Relaxed structures: NbSSe

Sheets with different numbers of (0001) layers were taken from layered NbSSe, stacked as in the bulk. Indices refer to the conventional cell of the ordered crystal (R3m). Each sheet stands free in vacuum, and its atoms and in-plane lattice relaxed.

A sheet of NbSSe (R3m), 2 layers, relaxed in PBE+D3(BJ) (GPAW):
6
Lattice="3.3637 0 0 -1.6818 2.913 0 0 0 22.3305" pbc="T T F"
Se 0 1.942 6.483
Nb 0 0 8.219
S 0 1.942 9.727
Se 0 0 12.601
Nb 1.682 0.971 14.331
S 0 0 15.847

A sheet of NbSSe (R3m), 3 layers, relaxed in PBE+D3(BJ) (GPAW):
9
Lattice="3.3611 0 0 -1.6806 2.9108 0 0 0 28.4141" pbc="T T F"
Se 0 1.941 6.472
Nb 0 0 8.211
S 0 1.941 9.72
Se 0 0 12.587
Nb 1.681 0.97 14.317
S 0 0 15.83
Se 1.681 0.97 18.691
Nb 0 1.941 20.421
S 1.681 0.97 21.939

A sheet of NbSSe (R3m), 4 layers, relaxed in PBE+D3(BJ) (GPAW):
12
Lattice="3.3599 0 0 -1.6799 2.9097 0 0 0 34.4976" pbc="T T F"
Se 0 1.94 6.466
Nb 0 0 8.204
S 0 1.94 9.714
Se 0 0 12.582
Nb 1.68 0.97 14.312
S 0 0 15.826
Se 1.68 0.97 18.677
Nb 0 1.94 20.406
S 1.68 0.97 21.92
Se 0 1.94 24.778
Nb 0 0 26.508
S 0 1.94 28.027
